Relaxed structures: Cs2BaSnI6

Biaxial strain was applied to Cs2BaSnI6 in the (001) plane. Positive strain is tensile. The atoms and the rest of the lattice relaxed, so that the only stress is the imposed one.

Cs2BaSnI6 (P4/m), -1% biaxial strain in the (001) plane, relaxed in PBEsol (VASP):
{"group": "P4/m", "cell": {"a": 8.633, "c": 6.573}, "sites": [["Ba", "1b", 0, 0, 0.5], ["Cs", "2e", 0, 0.5, 0], ["I", "1a", 0, 0, 0], ["I", "1c", 0.5, 0.5, 0], ["I", "4k", 0.1782, 0.3435, 0.5], ["Sn", "1d", 0.5, 0.5, 0.5]]}

Cs2BaSnI6 (P4/m), -0.5% biaxial strain in the (001) plane, relaxed in PBEsol (VASP):
{"group": "P4/m", "cell": {"a": 8.677, "c": 6.561}, "sites": [["Ba", "1b", 0, 0, 0.5], ["Cs", "2e", 0, 0.5, 0], ["I", "1a", 0, 0, 0], ["I", "1c", 0.5, 0.5, 0], ["I", "4k", 0.1796, 0.3422, 0.5], ["Sn", "1d", 0.5, 0.5, 0.5]]}

Cs2BaSnI6 (P4/m), +0.5% biaxial strain in the (001) plane, relaxed in PBEsol (VASP):
{"group": "P4/m", "cell": {"a": 8.764, "c": 6.537}, "sites": [["Ba", "1b", 0, 0, 0.5], ["Cs", "2e", 0, 0.5, 0], ["I", "1a", 0, 0, 0], ["I", "1c", 0.5, 0.5, 0], ["I", "4k", 0.1824, 0.3394, 0.5], ["Sn", "1d", 0.5, 0.5, 0.5]]}

Cs2BaSnI6 (P4/m), +1% biaxial strain in the (001) plane, relaxed in PBEsol (VASP):
{"group": "P4/m", "cell": {"a": 8.808, "c": 6.525}, "sites": [["Ba", "1b", 0, 0, 0.5], ["Cs", "2e", 0, 0.5, 0], ["I", "1a", 0, 0, 0], ["I", "1c", 0.5, 0.5, 0], ["I", "4k", 0.1839, 0.338, 0.5], ["Sn", "1d", 0.5, 0.5, 0.5]]}

Cs2BaSnI6 (P4/m), +1% biaxial strain in the (001) plane, other dimensions held, relaxed in PBEsol (VASP):
{"group": "P4/m", "cell": {"a": 8.808, "c": 6.549}, "sites": [["Ba", "1b", 0, 0, 0.5], ["Cs", "2e", 0, 0.5, 0], ["I", "1a", 0, 0, 0], ["I", "1c", 0.5, 0.5, 0], ["I", "4k", 0.1837, 0.3383, 0.5], ["Sn", "1d", 0.5, 0.5, 0.5]]}
